Relaxed structures: Sc3AlN4

One point defect at a time was put into Sc3AlN4: N vacancy (next to 2 Al and 4 Sc); Sc vacancy; O interstitial. The perfect cell has 32 atoms. Its lattice was held, and the atoms relaxed.

A neutral N vacancy (next to 2 Al and 4 Sc) in Sc3AlN4 (Pm-3m), 32-atom cell, spin-polarized, relaxed in PBEsol (Quantum ESPRESSO):
{"group": "I4/mmm", "cell": {"a": 8.777, "c": 8.777}, "sites": [["Al", "4d", 0, 0.5, 0.25], ["Al", "4e", 0, 0, 0.2644], ["N", "2b", 0, 0, 0.5], ["N", "4c", 0, 0.5, 0], ["N", "8h", 0.2482, 0.2482, 0], ["N", "16n", 0, 0.2497, 0.2499], ["Sc", "8f", 0.25, 0.25, 0.25], ["Sc", "8i", 0, 0.255, 0], ["Sc", "8j", 0, 0.2509, 0.5]]}

A neutral Sc vacancy in Sc3AlN4 (Pm-3m), 32-atom cell, spin-polarized, relaxed in PBEsol (Quantum ESPRESSO):
{"group": "I4/mmm", "cell": {"a": 8.777, "c": 8.777}, "sites": [["Al", "8h", 0.2427, 0.2427, 0.5], ["N", "4d", 0, 0.5, 0.25], ["N", "4e", 0, 0, 0.2368], ["N", "8f", 0.25, 0.25, 0.25], ["N", "8i", 0, 0.2516, 0], ["N", "8j", 0, 0.2585, 0.5], ["Sc", "2a", 0, 0, 0], ["Sc", "4c", 0, 0.5, 0], ["Sc", "16n", 0, 0.2461, 0.2532]]}

A neutral O interstitial in Sc3AlN4 (Pm-3m), 32-atom cell, spin-polarized, relaxed in PBEsol (Quantum ESPRESSO):
{"group": "R3m", "cell": {"a": 12.413, "c": 7.601}, "sites": [["Al", "3a", 0, 0, 0.5664], ["Al", "9b", 0.0091, 0.5046, 0.4882], ["N", "3a", 0, 0, 0.9923], ["N", "9b", 0.003, 0.5015, 0.9987], ["N", "9b", 0.0825, 0.165, 0.6638], ["N", "9b", 0.2043, 0.1021, 0.3118], ["N", "18c", 0.0847, 0.4164, 0.6601], ["O", "3a", 0, 0, 0.3372], ["Sc", "9b", 0.0809, 0.1618, 0.1726], ["Sc", "9b", 0.1713, 0.0856, 0.84], ["Sc", "18c", 0.0825, 0.4126, 0.1614]]}
